Relaxed structures: ZrO2

The amount of Nb in ZrO2 was varied, by putting it in place of one Zr atom in cells of 24 and 12 atoms. In each cell the atoms and the lattice relaxed.

Nb substituting for Zr in ZrO2 (Pca21), 12.5% Nb, spin-polarized, relaxed in PBEsol (VASP):
24
Lattice="-0.0089 5.04 5.0699 0.0011 -5.027 5.057 5.2461 -5.0387 -0.0105" pbc="T T T"
O 0.677 -0.361 0.487
Zr 2.464 -1.345 1.234
Zr 5.082 -3.695 1.256
O 1.24 -2.728 2.527
O 3.87 -2.281 2.539
O 1.896 -0.341 3.035
O 4.524 -4.696 3.06
Zr 2.801 -3.665 3.775
Zr 0.168 -1.352 3.778
O 4.026 -7.351 5.059
O 1.402 -2.707 5.073
O 4.023 -2.269 5.054
O 1.374 2.335 5.055
O 3.318 -4.662 5.596
O 0.702 -0.331 5.579
O 3.292 0.386 5.645
Zr 5.075 -3.684 6.298
Zr 2.444 -1.338 6.334
O 1.212 -2.69 7.622
O 3.847 -2.35 7.597
O 4.538 -4.739 8.142
O 1.9 -0.373 8.178
Zr 2.791 -3.704 8.854
Nb 0.19 -1.338 8.855

Nb substituting for Zr in ZrO2 (Pca21), 25% Nb, spin-polarized, relaxed in PBEsol (VASP):
12
Lattice="-0.0028 5.0206 0.0077 -0.0137 0.0077 5.0493 5.223 -0.0029 -0.0141" pbc="T T T"
O 1.377 2.308 0.018
O 4.015 2.751 -0.005
O 0.683 4.669 0.45
O 3.29 0.388 0.562
Zr 5.059 1.339 1.244
Zr 2.442 3.684 1.252
O 3.852 2.703 2.538
O 1.211 2.325 2.565
O 1.861 4.676 3.048
O 4.501 0.283 3.065
Zr 2.781 1.343 3.779
Nb 0.187 3.672 3.783
